Relaxed structures: TiPtSi

Biaxial strain was applied to TiPtSi in the (001) plane. Positive strain is tensile. Indices refer to the conventional cell of the ordered crystal (Pnma). The atoms and the rest of the lattice relaxed, so that the only stress is the imposed one.

TiPtSi (Pnma), +1% biaxial strain in the (001) plane, relaxed in PBEsol (VASP):
{"group": "Pnma", "cell": {"a": 6.365, "b": 3.818, "c": 7.274}, "sites": [["Pt", "4c", 0.1473, 0.25, 0.4368], ["Si", "4c", 0.2431, 0.75, 0.6236], ["Ti", "4c", 0.0266, 0.25, 0.8244]]}

TiPtSi (Pnma), +2% biaxial strain in the (001) plane, relaxed in PBEsol (VASP):
{"group": "Pnma", "cell": {"a": 6.428, "b": 3.856, "c": 7.225}, "sites": [["Pt", "4c", 0.1467, 0.25, 0.4379], ["Si", "4c", 0.2426, 0.75, 0.6231], ["Ti", "4c", 0.0253, 0.25, 0.824]]}

TiPtSi (Pnma), +3% biaxial strain in the (001) plane, relaxed in PBEsol (VASP):
{"group": "Pnma", "cell": {"a": 6.491, "b": 3.893, "c": 7.179}, "sites": [["Pt", "4c", 0.1461, 0.25, 0.4388], ["Si", "4c", 0.2422, 0.75, 0.6223], ["Ti", "4c", 0.0239, 0.25, 0.8237]]}

TiPtSi (Pnma), +3% biaxial strain in the (001) plane, other dimensions held, relaxed in PBEsol (VASP):
{"group": "Pnma", "cell": {"a": 6.491, "b": 3.893, "c": 7.326}, "sites": [["Pt", "4c", 0.1468, 0.25, 0.4372], ["Si", "4c", 0.2416, 0.75, 0.6228], ["Ti", "4c", 0.0253, 0.25, 0.824]]}
